Relaxed structures: Na3Ag3P2

In Na3Ag3P2, every Na atom was replaced by K, In or Hg. Each began in the structure of Na3Ag3P2, and the atoms and the lattice relaxed within its symmetry.

In3Ag3P2 (Pmmm), held on the lattice of Na3Ag3P2, relaxed in PBEsol (VASP):
{"group": "Pmmm", "cell": {"a": 4.819, "b": 5.011, "c": 8.127}, "sites": [["Ag", "1h", 0.5, 0.5, 0.5], ["Ag", "2s", 0.5, 0, 0.1656], ["In", "1e", 0, 0.5, 0], ["In", "2q", 0, 0, 0.3276], ["P", "1a", 0, 0, 0], ["P", "1d", 0.5, 0, 0.5]]}
